Relaxed structures: Ba2GeSe4

In Ba2GeSe4, one Se atom in 16 (site 2 of 3) was replaced by P, S or Te. All runs used one cell of 28 atoms, in which the atoms and the lattice relaxed.

Ba2GeSe4 (P21/m), relaxed in PBEsol (GPAW):
{"group": "P2_1/m", "cell": {"a": 6.974, "b": 7.016, "c": 9.12, "beta": 109.1}, "sites": [["Ba", "2e", 0.2162, 0.75, 0.048], ["Ba", "2e", 0.2812, 0.75, 0.5753], ["Ge", "2e", 0.2063, 0.25, 0.7895], ["Se", "2e", 0.3698, 0.25, 0.0619], ["Se", "2e", 0.4117, 0.25, 0.6285], ["Se", "4f", 0.014, 0.013, 0.273]]}

P substituting for Se (site 2 of 3) in Ba2GeSe4 (P21/m), 1 in 16, spin-polarized, relaxed in r2SCAN (VASP):
28
Lattice="4.0724 -0.0232 8.7113 -7.1069 7.1701 -0.0342 -7.0915 -7.1542 -0.0037" pbc="T T T"
Ba -5.746 -5.466 0.417
Ba -5.714 1.84 0.414
Se -11.733 -1.801 0.456
Se -4.516 -1.545 0.513
Ge -2.192 1.701 1.709
Ge -9.233 1.79 1.816
Se -7.934 -3.56 2.161
Se -0.79 -0.078 2.398
Se -7.883 -0.047 2.367
Se -7.894 3.638 2.352
Se -4.055 -5.363 3.2
Se -4.045 1.784 3.222
Ba -10.38 -1.847 3.652
Ba -3.268 -1.796 3.722
Ba -6.841 1.834 4.983
Ba 0.223 1.808 4.955
Se -6.068 -1.876 5.474
Se -6.078 5.342 5.491
Se -9.323 0.034 6.276
Se -2.234 0.061 6.329
Se -2.269 3.507 6.301
Se -2.241 -3.619 6.456
Ge -7.998 -1.816 6.823
Ge -0.876 -1.761 6.911
P 1.536 1.551 8.176
Se -5.507 1.782 8.186
Ba -4.41 -1.647 8.259
Ba -4.353 5.344 8.27

P substituting for Se (site 2 of 3) in Ba2GeSe4 (P21/m), 1 in 16, spin-polarized, relaxed in PBEsol (GPAW):
28
Lattice="3.9855 -0.0443 8.5927 -7.0244 7.0602 -0.0191 -6.9704 -7.0059 0.0282" pbc="T T T"
Ba -5.667 1.864 0.427
Ba -5.638 -5.406 0.467
Se -11.599 -1.72 0.499
Se -4.362 -1.306 0.543
Ge -2.168 1.63 1.67
Ge -9.083 1.774 1.848
Se -7.781 -3.47 2.147
Se -7.731 -0.076 2.375
Se -0.735 -0.119 2.416
Se -7.752 3.631 2.388
Se -3.98 -5.255 3.235
Se -3.999 1.746 3.221
Ba -10.241 -1.812 3.617
Ba -3.217 -1.78 3.703
Ba 0.208 1.773 4.914
Ba -6.753 1.813 4.961
Se -6.006 -1.795 5.368
Se -6.021 5.257 5.401
Se -9.272 0.099 6.193
Se -2.282 0.099 6.242
Se -2.309 3.408 6.182
Se -2.234 -3.582 6.447
Ge -7.93 -1.75 6.731
Ge -0.88 -1.693 6.836
P 1.4 1.326 8.037
Se -5.45 1.772 8.091
Ba -4.401 -1.636 8.158
Ba -4.302 5.247 8.17

S substituting for Se (site 2 of 3) in Ba2GeSe4 (P21/m), 1 in 16, relaxed in r2SCAN (VASP):
28
Lattice="4.0909 0 8.6945 -7.0994 7.1358 -0.034 -7.0994 -7.1358 -0.034" pbc="T T T"
Ba -5.689 -5.352 0.393
Ba -5.681 1.784 0.393
Se -11.73 -1.776 0.468
Se -4.631 -1.792 0.502
Ge -2.137 1.784 1.744
Ge -9.213 1.784 1.767
Se -7.876 -3.526 2.278
Se -7.868 -0.057 2.305
Se -0.776 -0.042 2.312
Se -7.868 3.625 2.305
Se -4.029 -5.352 3.181
Se -4.025 1.784 3.178
Ba -10.36 -1.801 3.643
Ba -3.261 -1.767 3.677
Ba -6.834 1.784 4.937
Ba 0.28 1.784 4.998
Se -6.075 -1.799 5.448
Se -6.075 5.367 5.448
Se -2.239 -3.625 6.318
Se -9.339 0.057 6.284
Se -2.232 0.058 6.323
Se -2.232 3.51 6.323
Ge -7.99 -1.782 6.828
Ge -0.891 -1.786 6.862
Se -5.469 1.784 8.123
Ba -4.406 -1.785 8.237
Ba -4.406 5.353 8.237
S 1.541 1.784 8.26

S substituting for Se (site 2 of 3) in Ba2GeSe4 (P21/m), 1 in 16, relaxed in PBEsol (GPAW):
28
Lattice="3.9838 0 8.583 -6.9746 7.0143 -0.0048 -6.9746 -7.0143 -0.0048" pbc="T T T"
Ba -5.588 -5.261 0.415
Ba -5.588 1.754 0.414
Se -4.573 -1.764 0.538
Se -11.548 -1.743 0.533
Ge -2.081 1.754 1.747
Ge -9.034 1.754 1.799
Se -7.692 -3.431 2.312
Se -7.688 -0.095 2.332
Se -0.718 -0.076 2.317
Se -7.688 3.602 2.332
Se -3.969 -5.261 3.198
Se -3.964 1.754 3.19
Ba -10.197 -1.769 3.631
Ba -3.222 -1.738 3.636
Ba -6.728 1.754 4.925
Ba 0.265 1.754 4.969
Se -5.993 -1.766 5.377
Se -5.993 5.273 5.377
Se -2.277 -3.603 6.234
Se -9.252 0.096 6.229
Se -2.271 0.093 6.241
Se -2.271 3.414 6.241
Ge -7.902 -1.75 6.772
Ge -0.928 -1.757 6.777
Se -5.383 1.754 8.034
S 1.496 1.754 8.136
Ba -4.363 -1.76 8.16
Ba -4.363 5.268 8.16

Te substituting for Se (site 2 of 3) in Ba2GeSe4 (P21/m), 1 in 16, relaxed in r2SCAN (VASP):
28
Lattice="4.1364 0 8.7944 -7.1369 7.1536 -0.054 -7.1369 -7.1536 -0.054" pbc="T T T"
Ba -5.738 -5.365 0.371
Se -11.793 -1.796 0.422
Ba -5.778 1.788 0.382
Se -4.657 -1.781 0.476
Ge -9.278 1.788 1.77
Ge -2.132 1.788 1.877
Se -7.929 -3.505 2.32
Se -7.926 -0.048 2.32
Se -7.926 3.625 2.32
Se -0.792 -0.072 2.374
Se -4.07 -5.365 3.185
Se -4.077 1.788 3.199
Ba -10.416 -1.769 3.682
Ba -3.279 -1.808 3.736
Ba 0.204 1.788 4.941
Ba -6.875 1.788 4.981
Se -6.068 -1.747 5.504
Se -6.068 5.324 5.504
Se -9.346 0.043 6.34
Se -2.209 -3.62 6.393
Se -2.211 0.049 6.381
Se -2.211 3.527 6.381
Ge -7.99 -1.79 6.875
Ge -0.853 -1.786 6.928
Te 1.744 1.788 8.111
Se -5.466 1.788 8.223
Ba -4.392 -1.746 8.309
Ba -4.392 5.322 8.309

Te substituting for Se (site 2 of 3) in Ba2GeSe4 (P21/m), 1 in 16, relaxed in PBEsol (GPAW):
28
Lattice="4.029 0 8.6797 -7.0126 7.0287 -0.0246 -7.0126 -7.0287 -0.0246" pbc="T T T"
Ba -5.641 -5.272 0.398
Ba -5.677 1.757 0.408
Se -11.608 -1.773 0.491
Se -4.595 -1.742 0.516
Ge -9.101 1.757 1.805
Ge -2.086 1.757 1.866
Se -7.754 -3.404 2.332
Se -7.744 -0.083 2.351
Se -0.742 -0.11 2.357
Se -7.744 3.598 2.351
Se -4.01 -5.272 3.205
Se -4.017 1.757 3.217
Ba -3.24 -1.774 3.691
Ba -10.253 -1.74 3.666
Ba 0.178 1.757 4.888
Ba -6.771 1.757 4.972
Se -5.985 -1.727 5.433
Se -5.985 5.241 5.433
Se -2.247 -3.59 6.316
Se -9.259 0.076 6.291
Se -2.25 0.087 6.297
Se -2.25 3.427 6.297
Ge -7.899 -1.764 6.819
Ge -0.886 -1.751 6.844
Te 1.698 1.757 7.991
Se -5.384 1.757 8.132
Ba -4.346 -1.711 8.229
Ba -4.346 5.225 8.229
